Hexagonal TmCo3Ag2 from first principles

TmCo3Ag2 was modelled from CeCo3Ag2 (P6/mmm; itself made from CeCo3Cu2 by substitution) by replacing Ce by Tm.

The geometry is from PBEsol (VASP, 500 eV cutoff) under symmetry constraints. Values from the machine-learned potential PET-OMat-S follow a separate relaxation.

Computing times, on virtual CPUs of a shared server
Method | k-points | One run
PBEsol (VASP) | 9×9×9 | 6.1 min on 16 CPUs
PET-OMat-S | n/a | under 1 s on 1 CPU
One run is the wall time to compute the 6-atom cell from scratch, at fixed geometry with those k-points, plus any analysis of its bands, orbitals and charges, which differs between methods.

A machine-learned potential finds that this structure, once disturbed, distorts and gains at least 19 meV per atom. The density of states is a broadened average over interpolated bands, and can be 20% or more from the value at the Fermi level itself. PBEsol: The 4f electrons are frozen in the core as in Lu3+, so there are no 4f levels or moments; without U the 4f levels lie too near the Fermi level. The spins were started parallel, and another order may lie lower.

data_TmCo3Ag2
_symmetry_space_group_name_H-M 'P6/mmm'
_symmetry_Int_Tables_number 191
_cell_length_a 4.986
_cell_length_b 4.986
_cell_length_c 4.334
_cell_angle_alpha 90
_cell_angle_beta 90
_cell_angle_gamma 120
loop_
_atom_site_label
_atom_site_fract_x
_atom_site_fract_y
_atom_site_fract_z
Co1 0 0.5 0.5
Ag1 0.3333 0.6667 0
Tm1 0 0 0

Formation energy (eV/atom): PBEsol gives 0.197, PET-OMat-S gives 0.083
Spin moment per atom (μB): PBEsol gives 0.72
Volume per atom (Å³): PBEsol gives 15.55, PET-OMat-S gives 16.12
Bulk modulus (GPa): PET-OMat-S gives 119
Density of states at E_F (states/eV per atom): PBEsol gives 2.46

It has no band gap in PBEsol, and the states at the Fermi level are mainly Tm f and Co d.

At 0 K, PET-OMat-S finds it unstable, with imaginary vibration at the zone centre (down to 45i cm⁻¹). In PBEsol it is unstable against its elements.